Mg2Ac2Ge2IBr (P21/m)

Mg2Ac2Ge2IBr was modelled from MgAcGeBr (R-3m) by replacing 50% of the Br by I in an ordered pattern, then rearranging the Br and I atoms into a pattern of space group P21/m.

Structure relaxed by rev-vdW-DF2 in the program VASP. Also run on that structure: the hybrid B1WC (VASP).

Computing times, on virtual CPUs of a shared Intel Xeon server
Method | k-points | One run
rev-vdW-DF2 (VASP) | 6×4×2 | 3.9 min on 16 CPUs
TASK (VASP) | 6×4×2 | 5.8 min on 6 CPUs
B1WC (VASP) | 3×2×1 | 2.2 min on 12 CPUs
One run is the wall time to compute the 16-atom cell from scratch, at fixed geometry with those k-points, plus any analysis of its bands, orbitals and charges, which differs between methods.

The B1WC k-mesh misses a band edge, which was reached by a step of 0.13 eV along the rev-vdW-DF2 bands. Spin-orbit coupling is left out of the properties listed below, though the crystal holds Ac and I. The formation energy's elemental references include the Br2 molecule and the I2 molecule. B1WC is a global hybrid on the Wu-Cohen GGA, made for ferroelectric oxides.

The crystal is monoclinic (P21/m). Its primitive cell in POSCAR format:
Mg2Ac2Ge2IBr
1.0
-2.2789 -3.9531 0
-6.8466 3.947 0.0002
2.5163 -1.4507 -14.3946
Mg Ge Br I Ac
4 4 2 2 4
Direct
0 0.6881 0.0699
0.5 0.1909 0.07
0 0.3071 0.9403
0.5 0.8099 0.9404
0.5 0.1183 0.8761
0 0.6185 0.8774
0.5 0.8795 0.133
0 0.3797 0.1343
0 0.8025 0.3808
0.5 0.6955 0.6296
0.5 0.3121 0.4003
0 0.1859 0.6101
0 0.906 0.7589
0.5 0.4115 0.7603
0 0.0865 0.2501
0.5 0.592 0.2514

At 0 K, the machine-learned potential PET-OMat-S+D3(BJ) finds no imaginary vibration in a supercell of 64 atoms. In rev-vdW-DF2 another ordering, of space group Cm, lies 3 meV/atom lower.

Property | Method and value
Band gap (eV) | rev-vdW-DF2 gives 0.89, B1WC gives 1.56
Formation energy (eV/atom) | rev-vdW-DF2 gives −1.121
Volume per atom (Å³) | rev-vdW-DF2 gives 32.44

In rev-vdW-DF2 the gap is nearly direct in this ordered cell; the valence edge is mainly Ge p and Ac d; the conduction edge is mainly Ac d.